Crystal record: Cs2Li2TiTe4 (C222)

The starting structure is a calculated one, made by putting other elements into a structure from the Materials Project or the Crystallography Open Database and relaxing it with the learned potential PET-OMat.

Method
Our DFT code relaxed the cell in r2SCAN, with our DFT code's soft PAW datasets, plane waves to 500 eV, Gaussian smearing of 0.02 eV. That geometry also served for the hybrid HSE06 (our DFT code). A copy was also relaxed with PBEsol (VASP).

Computing times, on virtual CPUs of a shared AMD EPYC server
Method | k-points | One run
r2SCAN (our DFT code) | 4×4×4 | 74 s on 1 CPU
PBEsol (VASP) | 4×4×4 | not given
MS2 (GPAW) | 4×4×4 | not given
DD-RSH-CAM (VASP) | 2×2×2 | not given
HSE06 (our DFT code) | 3×3×3 | 56 s on 2 CPUs
One run is the wall time to compute the 9-atom cell from scratch, at fixed geometry with those k-points, plus any analysis of its bands, orbitals and charges, which differs between methods. One run of DD-RSH-CAM (VASP) leaves out the run for its permittivity. Semilocal runs correct the energies, forces and stresses of HSE06 (our DFT code) for a coarse k-mesh, and a single run's time leaves them out.

Spin-orbit coupling is left out of the properties listed below, though the crystal holds Te. The HSE06 k-mesh is coarse, which can put its gap about 0.05 eV off.

Structure
{"space_group": "C222 (No. 21)", "abc_angstrom": [6.714, 14.966, 6.685], "angles": [90, 90, 90], "sites": [["Li", "2a", 0, 0, 0], ["Li", "2c", 0, 0.5, 0.5], ["Ti", "2b", 0, 0.5, 0], ["Te", "8l", 0.2282, 0.5986, 0.2272], ["Cs", "4k", 0.25, 0.25, 0.2635]]}

Properties
Property | Method and value
Band gap (eV) | r2SCAN gives 1.50, HSE06 gives 2.05, PBEsol gives 1.14
Formation energy (eV/atom) | r2SCAN gives −1.212, PBEsol gives −0.987
Volume per atom (Å³) | r2SCAN gives 37.32, PBEsol gives 35.15
Mean static permittivity | r2SCAN gives 8.6
Bulk modulus (GPa) | PBEsol gives 15
Harmonic-mean electron mass (m_e) | r2SCAN gives 1.808, HSE06 gives 1.574, PBEsol gives 1.673

In r2SCAN the gap is indirect; the valence edge is mainly Te p; the conduction edge is mainly Ti d. The hybrid DD-RSH-CAM in the program VASP disagrees on the band gap, giving 2.69 eV. OFR2 in the program VASP has no result, as it failed a test of convergence.

Stability
At 0 K, r2SCAN finds no imaginary vibration at the zone centre.